Relaxed structures: Ag

Films of Ag with (311) faces were cut to different thicknesses. Each has the bulk's composition, and bare surfaces. The in-plane lattice was held at the bulk's, and all atoms relaxed.

The (311) surface of Ag (Fm-3m), 8.6 Å film, relaxed in r2SCAN:
7
Lattice="2.902 -0.0002 0 -1.4507 4.8126 0 0 0 20.3326" pbc="T T F"
Ag 0 2.647 6.566
Ag 1.451 0.451 7.636
Ag 1.452 3.101 8.939
Ag 0 0.875 10.166
Ag 0.001 3.461 11.394
Ag 1.451 1.299 12.696
Ag 1.452 3.915 13.767

The (311) surface of Ag (Fm-3m), 8.6 Å film, relaxed in PBEsol:
7
Lattice="2.8671 -0.0002 0 -1.4332 4.7546 0 0 0 20.3326" pbc="T T F"
Ag 0 2.614 6.606
Ag 1.434 0.443 7.676
Ag 1.434 3.056 8.954
Ag 0 0.864 10.166
Ag 0.001 3.427 11.379
Ag 1.434 1.285 12.657
Ag 1.434 3.869 13.727

The (311) surface of Ag (Fm-3m), 15.9 Å film, relaxed in r2SCAN:
13
Lattice="2.902 -0.0002 0 -1.4507 4.8126 0 0 0 27.6652" pbc="T T F"
Ag 0.001 2.636 6.507
Ag 1.452 0.444 7.582
Ag 1.452 3.103 8.887
Ag 0.001 0.889 10.105
Ag 0.001 3.504 11.353
Ag 1.452 1.313 12.593
Ag 1.452 3.937 13.833
Ag 0.001 1.749 15.072
Ag 0.001 4.37 16.312
Ag 1.452 2.172 17.56
Ag 1.452 4.771 18.778
Ag 0.001 2.617 20.083
Ag 1.452 0.426 21.158

The (311) surface of Ag (Fm-3m), 15.9 Å film, relaxed in PBEsol:
13
Lattice="2.8671 -0.0002 0 -1.4332 4.7546 0 0 0 27.6652" pbc="T T F"
Ag 0.001 2.609 6.598
Ag 1.434 0.442 7.669
Ag 1.434 3.065 8.951
Ag 0 0.881 10.155
Ag 0.001 3.465 11.386
Ag 1.434 1.299 12.609
Ag 1.434 3.889 13.833
Ag 0.001 1.726 15.056
Ag 0.001 4.314 16.279
Ag 1.434 2.144 17.51
Ag 1.434 4.714 18.714
Ag 0.001 2.582 19.997
Ag 1.434 0.416 21.067
